Crystal record: PtNi2Ge4 (R-3m)

The starting structure is a calculated one from the Alexandria database (agm002296479).

How was it computed?
r2SCAN: meta-GGA DFT (our DFT code), gave the structure
HSE06: hybrid DFT (our DFT code), relaxed for itself
PBEsol: plane-wave DFT (VASP), relaxed for itself
PET-OMat-S: machine-learned potential, relaxed for itself

Computing times, on virtual CPUs of a shared AMD EPYC server
Method | k-points | One run
r2SCAN (our DFT code) | 10×10×10 | 72 s on 1 CPU
r2SCAN (VASP) | 10×10×10 | not given
PBEsol (VASP) | 10×10×10 | not given
r2SCAN (our DFT code, second run) | 10×10×10 | 57 s on 1 CPU
HSE06 (our DFT code) | 8×8×8 | 43 s on 8 CPUs
PET-OMat-S | n/a | under 1 s on 1 CPU
One run is the wall time to compute the 7-atom cell from scratch, at fixed geometry with those k-points, plus any analysis of its bands, orbitals and charges, which differs between methods.

The properties listed below are for a state with no moment on Ni. HSE06 tends to make a metal's bands too wide and its moments too large, so a GGA is often nearer to measurement. The density of states is a broadened average over interpolated bands, and can be 20% or more from the value at the Fermi level itself.

Where are the atoms?
The crystal is trigonal, R-3m (No. 166, hexagonal axes), with a = 3.817 Å, c = 25.403 Å. Its sites are Ni 6c (0, 0, 0.1011); Ge 6c (0, 0, 0.1971), 6c (0, 0, 0.3868); Pt 3a (0, 0, 0).

What does the calculation predict?
Formation energy (eV/atom): r2SCAN gives −0.269, HSE06 gives −0.334, PBEsol gives −0.350, PET-OMat-S gives −0.296
Volume per atom (Å³): r2SCAN gives 15.26, HSE06 gives 15.16, PBEsol gives 15.14, PET-OMat-S gives 15.70
Bulk modulus (GPa): HSE06 gives 143, PET-OMat-S gives 124
Density of states at E_F (states/eV per atom): r2SCAN gives 0.32, HSE06 gives 0.25, PBEsol gives 0.34
Shear modulus (GPa): HSE06 gives 52, PET-OMat-S gives 49
Debye temperature from elasticity (K): HSE06 gives 317, PET-OMat-S gives 310
Highest phonon at Γ (cm⁻¹): HSE06 gives 265, PET-OMat-S gives 241

It has no band gap in r2SCAN, and the states at the Fermi level are mainly Ge p and Ni d. It has none in HSE06 either.

What is known of its stability?
At 0 K, HSE06 finds no imaginary vibration at the zone centre.